Relaxed structures: Li2TaNbO6

One point defect at a time was put into Li2TaNbO6: Nb vacancy; Ta vacancy; H interstitial. The perfect cell has 40 atoms. Its lattice was held, and the atoms relaxed.

A neutral H interstitial in Li2TaNbO6 (R3), 40-atom cell, spin-polarized, relaxed in PBE (VASP):
41
Lattice="-5.1887 -2.9957 4.6534 -5.1887 2.9957 -4.6534 0 -5.9914 -4.6534" pbc="T T T"
Ta -5.209 -2.996 -9.275
Nb -5.206 -0.038 -6.944
Li -5.193 -3.019 -6.222
O -6.208 -4.719 -5.62
O -3.236 -3.085 -5.614
O -6.119 -1.32 -5.562
Ta -7.797 -1.506 -4.593
Ta -2.592 -1.55 -4.621
Li -7.807 -4.641 -4.098
Li -2.599 -4.524 -3.996
Li -5.256 -0.023 -3.897
O -4.23 -1.716 -3.354
O -6.787 -6.225 -3.313
O -1.596 -6.223 -3.317
O -9.759 -4.587 -3.28
O -4.574 -4.561 -3.288
O -1.653 -2.816 -3.3
O -7.179 -0.097 -3.265
O -4.258 1.658 -3.295
O -6.981 -2.947 -3.2
H -7.633 -3.163 -2.465
Nb -2.624 -7.486 -2.309
Nb -2.621 1.489 -2.336
Nb -5.06 -3.037 -2.214
Li -5.201 -6.023 -1.572
Li -2.509 -1.451 -1.595
Li -7.752 -1.38 -1.356
O -8.675 -3.194 -1.089
O -6.208 -7.704 -0.974
O -3.215 -6.031 -0.994
O -6.12 -4.298 -0.953
O -3.541 -3.169 -0.986
O -5.813 -1.573 -0.968
O -0.597 -1.576 -0.968
O -8.723 0.218 -0.925
O -3.521 0.175 -0.942
Ta -5.164 -0.018 0.014
Li -5.252 -3.031 0.812
O -4.22 -4.731 1.298
O -7.189 -3.086 1.382
O -4.266 -1.327 1.371
